Crystal record: TbFe2Al (P-3m1)

The starting structure is Materials Project mp-1217643.

Method
VASP relaxed the atoms and the lattice in PBE, with PBE PAW potentials (Al, Fe_pv, Tb_3), a 520 eV cutoff, Gaussian smearing of 0.1 eV and 6×6×2 k-points along the computed cell's own vectors. The spins are collinear and spin–orbit coupling is left out, so no moment has an orbital part. An atom's moment is the part within a sphere round it, so the atoms' moments needn't add up to the cell's. In a test, such moments on V to Ni lay typically 0.2 to 0.4 μB from measured ordered moments. In a test, a search of spin orders like the one below ended with antiparallel spins for three in four known antiferromagnets, and with parallel ones for seven in eight ferromagnets.

Computing times, on virtual CPUs of a shared Intel Xeon server
Method | k-points | Work | Runs | Total CPU time
PBE (VASP) | 6×6×2 | 1 cell of 24 atoms, relaxed | 4 | 5.9 h
A total includes any relaxation, mostly from another method's geometry, and further runs for band edges, spin states, other properties or references, whose cells and meshes can differ.

The 4f electrons of Tb are frozen in the core, as in Tb³⁺, so no computed moment includes theirs. By Hund's rules the free ion has 9 μB, from spin and orbit together, and a crystal's field can lower that. The PBE formation energy is against the pure elements, each relaxed by the same method, and has no fitted corrections. In a test on known compounds, such values lay typically 0.05 eV per atom from measured enthalpies, and over 0.18 in one case of ten. It doesn't show whether the crystal is stable against other compounds.

Structure
The crystal is trigonal (P-3m1). Its 24-atom cell in JSON:
{"lattice_angstrom": [[5.3009, 0.0, 0.0], [-2.6504, 4.5907, 0.0], [0.0, 0.0, 16.2929]], "species": ["Al", "Al", "Al", "Al", "Al", "Al", "Fe", "Fe", "Fe", "Fe", "Fe", "Fe", "Fe", "Fe", "Fe", "Fe", "Fe", "Fe", "Tb", "Tb", "Tb", "Tb", "Tb", "Tb"], "fractional": [[0.8354, 0.1646, 0.8638], [0.8354, 0.6709, 0.8638], [0.3291, 0.1646, 0.8638], [0.1646, 0.8354, 0.1362], [0.1646, 0.3291, 0.1362], [0.6709, 0.8354, 0.1362], [0.3333, 0.6667, 0.2635], [0.6667, 0.3333, 0.7365], [0.0, 0.0, 0.2636], [0.0, 0.0, 0.7364], [0.0, 0.0, 0.5], [0.0, 0.0, 0.0], [0.1654, 0.8346, 0.3757], [0.1654, 0.3307, 0.3757], [0.6693, 0.8346, 0.3757], [0.8346, 0.1654, 0.6243], [0.8346, 0.6693, 0.6243], [0.3307, 0.1654, 0.6243], [0.3333, 0.6667, 0.9691], [0.6667, 0.3333, 0.0309], [0.6667, 0.3333, 0.4666], [0.3333, 0.6667, 0.5334], [0.3333, 0.6667, 0.7391], [0.6667, 0.3333, 0.2609]]}

Spin moments in μB, without the 4f electrons of Tb, in the same order of atoms:
PBE: −0.02 −0.02 −0.02 −0.02 −0.02 −0.02 2.13 2.13 2.02 2.02 1.91 1.27 2.17 2.17 2.17 2.17 2.17 2.17 −0.08 −0.08 −0.55 −0.55 −0.28 −0.28

Results
Property | Method and value
Net spin moment of the 24-atom cell, without the 4f electrons of Tb | PBE gives 21.77 μB
Formation energy | PBE gives −0.205 eV/atom
Volume | PBE gives 16.52 Å³ per atom

In PBE the state given has antiparallel spins that don't cancel, and no gap or one of under 0.1 eV. Its spins started with sizes of 3 μB on Fe. The crystal was first relaxed from a start with parallel spins, and two other patterns of signs were then tried at that geometry. The first state is the one given. The nearest other had antiparallel spins that don't cancel, with a net moment of 20.28 μB for this cell, and lay 4 meV per atom of Fe above it. So small a difference leaves the true order open. The relaxation kept the symmetry of the atoms and their starting spins. Any distortions of under 0.02 Å were then averaged out.